Relaxed structures: Nb3Ir

In Nb3Ir, every Nb atom was replaced by Zr, Hf or W. Each began in the structure of Nb3Ir, and the atoms and the lattice relaxed within its symmetry.

Nb3Ir (Pm-3n), relaxed in LDA (GPAW):
{"group": "Pm-3n", "cell": {"a": 5.068}, "sites": [["Ir", "2a", 0, 0, 0], ["Nb", "6c", 0, 0.5, 0.25]]}

Nb3Ir (Pm-3n), relaxed in SOGGA (VASP):
{"group": "Pm-3n", "cell": {"a": 5.095}, "sites": [["Ir", "2a", 0, 0, 0], ["Nb", "6c", 0, 0.5, 0.25]]}

Nb3Ir (Pm-3n), relaxed in LAK (VASP):
{"group": "Pm-3n", "cell": {"a": 5.207}, "sites": [["Ir", "2a", 0, 0, 0], ["Nb", "6c", 0, 0.5, 0.25]]}

Nb3Ir (Pm-3n), relaxed in HSE06 (VASP):
{"group": "Pm-3n", "cell": {"a": 5.123}, "sites": [["Ir", "2a", 0, 0, 0], ["Nb", "6c", 0, 0.5, 0.25]]}

Zr3Ir (Pm-3n), relaxed in SOGGA (VASP):
{"group": "Pm-3n", "cell": {"a": 5.337}, "sites": [["Ir", "2a", 0, 0, 0], ["Zr", "6c", 0, 0.5, 0.25]]}

Zr3Ir (Pm-3n), relaxed in LAK (VASP):
{"group": "Pm-3n", "cell": {"a": 5.483}, "sites": [["Ir", "2a", 0, 0, 0], ["Zr", "6c", 0, 0.5, 0.25]]}

Hf3Ir (Pm-3n), unstable to distortion according to a learned potential, relaxed in SOGGA (VASP):
{"group": "Pm-3n", "cell": {"a": 5.289}, "sites": [["Hf", "6c", 0, 0.5, 0.25], ["Ir", "2a", 0, 0, 0]]}

Hf3Ir (Pm-3n), unstable to distortion according to a learned potential, relaxed in LAK (VASP):
{"group": "Pm-3n", "cell": {"a": 5.406}, "sites": [["Hf", "6c", 0, 0.5, 0.25], ["Ir", "2a", 0, 0, 0]]}

W3Ir (Pm-3n), relaxed in LDA (GPAW):
{"group": "Pm-3n", "cell": {"a": 4.935}, "sites": [["Ir", "2a", 0, 0, 0], ["W", "6c", 0, 0.5, 0.25]]}

W3Ir (Pm-3n), relaxed in SOGGA (VASP):
{"group": "Pm-3n", "cell": {"a": 4.964}, "sites": [["Ir", "2a", 0, 0, 0], ["W", "6c", 0, 0.5, 0.25]]}

W3Ir (Pm-3n), relaxed in LAK (VASP):
{"group": "Pm-3n", "cell": {"a": 5.041}, "sites": [["Ir", "2a", 0, 0, 0], ["W", "6c", 0, 0.5, 0.25]]}

Zr3Ir (Pm-3n), held on the lattice of Nb3Ir, relaxed in r2SCAN (VASP):
{"group": "Pm-3n", "cell": {"a": 5.147}, "sites": [["Ir", "2a", 0, 0, 0], ["Zr", "6c", 0, 0.5, 0.25]]}

Zr3Ir (Pm-3n), held on the lattice of Nb3Ir, relaxed in PBEsol (VASP):
{"group": "Pm-3n", "cell": {"a": 5.107}, "sites": [["Ir", "2a", 0, 0, 0], ["Zr", "6c", 0, 0.5, 0.25]]}

Zr3Ir (Pm-3n), held on the lattice of Nb3Ir, relaxed in SOGGA (VASP):
{"group": "Pm-3n", "cell": {"a": 5.095}, "sites": [["Ir", "2a", 0, 0, 0], ["Zr", "6c", 0, 0.5, 0.25]]}

Zr3Ir (Pm-3n), held on the lattice of Nb3Ir, relaxed in LAK (VASP):
{"group": "Pm-3n", "cell": {"a": 5.207}, "sites": [["Ir", "2a", 0, 0, 0], ["Zr", "6c", 0, 0.5, 0.25]]}
